Relaxed structures: MgCd2SSe2

Biaxial strain was applied to MgCd2SSe2 in the (001) plane. Positive strain is tensile. Indices refer to the conventional cell of the ordered crystal (Imm2). The atoms and the rest of the lattice relaxed, so that the only stress is the imposed one.

MgCd2SSe2 (Imm2), -1.2% biaxial strain in the (001) plane, relaxed in PBE (GPAW):
{"group": "Imm2", "cell": {"a": 4.209, "b": 12.644, "c": 6.103}, "sites": [["Cd", "4d", 0, 0.3392, 0.9912], ["Mg", "2a", 0, 0, 0.0184], ["S", "2b", 0, 0.5, 0.7348], ["Se", "4d", 0, 0.1613, 0.7572]]}

MgCd2SSe2 (Imm2), -2.4% biaxial strain in the (001) plane, relaxed in PBE (GPAW):
{"group": "Imm2", "cell": {"a": 4.158, "b": 12.491, "c": 6.2}, "sites": [["Cd", "4d", 0, 0.3391, 0.9912], ["Mg", "2a", 0, 0, 0.0183], ["S", "2b", 0, 0.5, 0.7354], ["Se", "4d", 0, 0.1611, 0.757]]}

MgCd2SSe2 (Imm2), -3.6% biaxial strain in the (001) plane, relaxed in PBE (GPAW):
{"group": "Imm2", "cell": {"a": 4.107, "b": 12.337, "c": 6.295}, "sites": [["Cd", "4d", 0, 0.339, 0.0088], ["Mg", "2a", 0, 0, 0.9818], ["S", "2b", 0, 0.5, 0.2641], ["Se", "4d", 0, 0.1608, 0.2432]]}

MgCd2SSe2 (Imm2), -3.6% biaxial strain in the (001) plane, other dimensions held, relaxed in PBE (GPAW):
{"group": "Imm2", "cell": {"a": 4.107, "b": 12.337, "c": 6.003}, "sites": [["Cd", "4d", 0, 0.3393, 0.9905], ["Mg", "2a", 0, 0, 0.0194], ["S", "2b", 0, 0.5, 0.7335], ["Se", "4d", 0, 0.1606, 0.758]]}
